Computed properties of SbGa2PAs2 (Cm)

This crystal was built from InGa2PAs2 (Imm2; itself made from GaAs by substitution) by replacing In by Sb.

Structure relaxed by r2SCAN in the program VASP. Relaxed separately: PBEsol (VASP) and the machine-learned potential PET-OMAD-S.

Computing times, on virtual CPUs of a shared Intel Xeon server
Method | k-points | One run
r2SCAN (VASP) | 6×6×6 | not given
PBEsol (VASP) | 6×6×6 | not given
SCAN (GPAW) | 6×6×6 | 2.4 min on 8 CPUs
PET-OMAD-S | n/a | under 1 s on 1 CPU
One run is the wall time to compute the 6-atom cell from scratch, at fixed geometry with those k-points, plus any analysis of its bands, orbitals and charges, which differs between methods.

A machine-learned potential finds that this structure, once disturbed, distorts and gains at least 20 meV per atom. The formation energy's elemental references include orthorhombic P.

Property | Method and value
Formation energy (eV/atom) | r2SCAN gives −0.112, PBEsol gives −0.031, PET-OMAD-S gives −0.044
Volume per atom (Å³) | r2SCAN gives 24.43, PBEsol gives 23.81, PET-OMAD-S gives 23.68
Highest TO phonon at Γ (cm⁻¹) | PBEsol gives 346, PET-OMAD-S gives 342

It has no band gap in r2SCAN. Local-orbital PBEsol in the program CP2K has no result, as it failed a test of convergence.

At 0 K, r2SCAN finds it unstable against strain.

The crystal is monoclinic (Cm). Its primitive cell in JSON:
{"lattice_angstrom": [[4.0477, 0.0, -0.3517], [0.5039, 0.0, -6.0671], [-2.2758, 6.0123, 3.2094]], "species": ["P", "Ga", "Ga", "As", "As", "Sb"], "fractional": [[0.4354, 0.7035, 0.0], [0.343, 0.3368, 0.6648], [0.6783, 0.672, 0.3352], [0.8839, 0.088, 0.6468], [0.2371, 0.4412, 0.3532], [0.9223, 0.0086, 0.0]]}

Ga has 3 As at 2.46 to 2.53 and 1 P at 2.34 Å; Sb has 2 As at 2.75 and 2 P at 2.55 to 2.93 Å.